Crystal record: PbGeSi6 (P3m1)

This crystal was modelled from SnGeSi6 (P3m1; itself made from Si by substitution) by replacing Sn by Pb.

How was it computed?
The geometry is from PBE (VASP, 520 eV cutoff) under symmetry constraints. Values from the machine-learned potential PET-MAD-S 1.6 follow a separate relaxation.

Computing times, on virtual CPUs of a shared server
Method | k-points | One run
PBE (VASP) | 11×11×3 | not given
r2SCAN (GPAW) | 11×11×3 | 3.3 min on 6 CPUs
PET-MAD-S 1.6 | n/a | under 1 s on 1 CPU
One run is the wall time to compute the 8-atom cell from scratch, at fixed geometry with those k-points, plus any analysis of its bands, orbitals and charges, which differs between methods.

The density of states is a broadened average over interpolated bands, and can be 20% or more from the value at the Fermi level itself.

What does the calculation predict?
Property | PBE | PET-MAD-S 1.6
Formation energy (eV/atom) | 0.201 | 0.196
Volume per atom (Å³) | 22.94 | 22.68
Bulk modulus (GPa) | n/a | 72
Density of states at E_F (states/eV per atom) | 0.15 | n/a

It has no band gap in PBE, and the states at the Fermi level are mainly Si p and Si s.

What is known of its stability?
At 0 K, PET-MAD-S 1.6 finds no imaginary vibration in a supercell of 32 atoms. In PBE it is unstable against its elements.

Where are the atoms?
The crystal is trigonal, P3m1 (No. 156), with a = 3.987 Å, c = 13.332 Å. Its sites are Si 1b (1/3, 2/3, 0.0542), 1c (2/3, 1/3, 0.2868), 1b (1/3, 2/3, 0.2311), 1c (2/3, 1/3, 0.4654), 1c (2/3, 1/3, 0.7630), 1b (1/3, 2/3, 0.7090); Ge 1b (1/3, 2/3, 0.5254); Pb 1c (2/3, 1/3, 0.9650).